Relaxed structures: Hf2Zr3Rh3

Films of Hf2Zr3Rh3 were cut with (010) or (100) faces. Each has the bulk's composition, and bare surfaces. Indices refer to the conventional cell of the ordered crystal (Immm). The in-plane lattice was held at the bulk's, and all atoms relaxed.

The (010) surface of Hf2Zr3Rh3 (Immm), 11.7 Å film, relaxed in r2SCAN:
40
Lattice="18.5442 0 0 0 3.4007 0 0 0 22.3208" pbc="T T F"
Hf 5.108 1.7 6.228
Hf 13.437 1.7 6.228
Zr 2.103 0 6.426
Zr 16.441 0 6.426
Zr 9.272 1.7 6.384
Rh 7.097 0 6.743
Rh 11.447 0 6.743
Rh 0 1.7 6.825
Hf 4.395 0 8.657
Hf 14.149 0 8.657
Rh 2.239 1.7 8.822
Zr 7.025 1.7 8.828
Zr 11.519 1.7 8.828
Rh 16.305 1.7 8.822
Zr 0 0 8.913
Rh 9.272 0 8.871
Zr 2.306 0 11.16
Rh 7.057 0 11.16
Rh 11.487 0 11.16
Zr 16.239 0 11.16
Rh 0 1.7 11.16
Hf 4.865 1.7 11.16
Zr 9.272 1.7 11.16
Hf 13.679 1.7 11.16
Zr 0 0 13.407
Rh 9.272 0 13.45
Rh 2.239 1.7 13.499
Zr 7.025 1.7 13.493
Zr 11.519 1.7 13.493
Rh 16.305 1.7 13.499
Hf 4.395 0 13.664
Hf 14.149 0 13.664
Rh 0 1.7 15.495
Rh 7.097 0 15.578
Rh 11.447 0 15.578
Zr 2.103 0 15.895
Zr 16.441 0 15.895
Zr 9.272 1.7 15.937
Hf 5.108 1.7 16.092
Hf 13.437 1.7 16.092

The (010) surface of Hf2Zr3Rh3 (Immm), 11.7 Å film, relaxed in PBEsol:
40
Lattice="18.3551 0 0 0 3.3858 0 0 0 22.3208" pbc="T T F"
Hf 5.011 1.693 6.292
Hf 13.344 1.693 6.292
Zr 2.103 0 6.489
Zr 16.252 0 6.489
Zr 9.178 1.693 6.457
Rh 7.016 0 6.78
Rh 11.339 0 6.78
Rh 0 1.693 6.845
Hf 4.374 0 8.695
Hf 13.981 0 8.695
Rh 2.231 1.693 8.811
Rh 16.124 1.693 8.811
Zr 0 0 8.928
Rh 9.178 0 8.87
Zr 6.95 1.693 8.855
Zr 11.405 1.693 8.855
Zr 2.267 0 11.16
Rh 6.976 0 11.16
Rh 11.379 0 11.16
Zr 16.088 0 11.16
Rh 0 1.693 11.16
Hf 4.795 1.693 11.16
Zr 9.178 1.693 11.16
Hf 13.56 1.693 11.16
Zr 0 0 13.393
Rh 9.178 0 13.451
Rh 2.231 1.693 13.509
Zr 6.95 1.693 13.465
Zr 11.405 1.693 13.465
Rh 16.124 1.693 13.509
Hf 4.374 0 13.626
Hf 13.981 0 13.626
Rh 7.016 0 15.541
Rh 11.339 0 15.541
Rh 0 1.693 15.476
Zr 2.103 0 15.832
Zr 16.252 0 15.832
Zr 9.178 1.693 15.864
Hf 5.011 1.693 16.029
Hf 13.344 1.693 16.029

The (100) surface of Hf2Zr3Rh3 (Immm), 8.5 Å film, relaxed in r2SCAN:
40
Lattice="18.5442 0 0 0 4.7288 0 0 0 19.7727" pbc="T T F"
Hf 4.528 2.364 6.451
Hf 14.016 2.364 6.451
Rh 2.374 0 6.63
Rh 16.17 0 6.63
Rh 0 2.364 6.584
Zr 7.066 0 6.664
Zr 11.478 0 6.664
Zr 9.272 2.364 6.905
Rh 6.619 2.364 7.826
Rh 11.926 2.364 7.826
Zr 0 0 7.914
Hf 4.313 0 8.247
Rh 9.272 0 8.188
Hf 14.232 0 8.247
Zr 2.104 2.364 8.178
Zr 16.441 2.364 8.178
Rh 2.099 0 9.886
Zr 7.005 0 9.886
Zr 11.539 0 9.886
Rh 16.446 0 9.886
Rh 0 2.364 9.886
Hf 4.826 2.364 9.886
Zr 9.272 2.364 9.886
Hf 13.718 2.364 9.886
Hf 4.313 0 11.526
Hf 14.232 0 11.526
Rh 9.272 0 11.584
Zr 2.104 2.364 11.594
Zr 16.441 2.364 11.594
Zr 0 0 11.858
Rh 6.619 2.364 11.946
Rh 11.926 2.364 11.946
Zr 9.272 2.364 12.868
Rh 2.374 0 13.142
Zr 7.066 0 13.109
Zr 11.478 0 13.109
Rh 16.17 0 13.142
Rh 0 2.364 13.189
Hf 4.528 2.364 13.322
Hf 14.016 2.364 13.322
